Relaxed structures: Li2P3

In Li2P3, every P atom was replaced by C, O or As. Each began in the structure of Li2P3, and the atoms and the lattice relaxed within its symmetry.

Li2P3 (C2/m), unstable to distortion according to a learned potential, relaxed in PBE (VASP):
{"group": "C2/m", "cell": {"a": 5.964, "b": 15.332, "c": 4.531, "beta": 113.07}, "sites": [["Li", "4f", 0.25, 0.25, 0.5], ["Li", "4g", 0, 0.0816, 0], ["P", "4i", 0.1862, 0.5, 0.4922], ["P", "8j", 0.1777, 0.3828, 0.2022]]}

Li2C3 (C2/m), unstable to distortion according to a learned potential, relaxed in PBE (VASP):
{"group": "C2/m", "cell": {"a": 5.47, "b": 12.805, "c": 3.428, "beta": 126.91}, "sites": [["C", "4i", 0.1696, 0, 0.6704], ["C", "8j", 0.1572, 0.4021, 0.1607], ["Li", "4f", 0.25, 0.25, 0.5], ["Li", "4g", 0, 0.0941, 0]]}

Li2As3 (C2/m), unstable to distortion according to a learned potential, relaxed in PBE (VASP):
{"group": "C2/m", "cell": {"a": 6.267, "b": 16.269, "c": 4.873, "beta": 113.74}, "sites": [["As", "4i", 0.2019, 0.5, 0.5109], ["As", "8j", 0.1948, 0.3778, 0.2025], ["Li", "4f", 0.25, 0.25, 0.5], ["Li", "4g", 0, 0.0818, 0]]}

Li2As3 (C2/m), held on the lattice of Li2P3, relaxed in PBE (VASP):
{"group": "C2/m", "cell": {"a": 5.964, "b": 15.332, "c": 4.531, "beta": 113.07}, "sites": [["As", "4i", 0.2105, 0.5, 0.5236], ["As", "8j", 0.2026, 0.3739, 0.1969], ["Li", "4f", 0.25, 0.25, 0.5], ["Li", "4g", 0, 0.0823, 0]]}
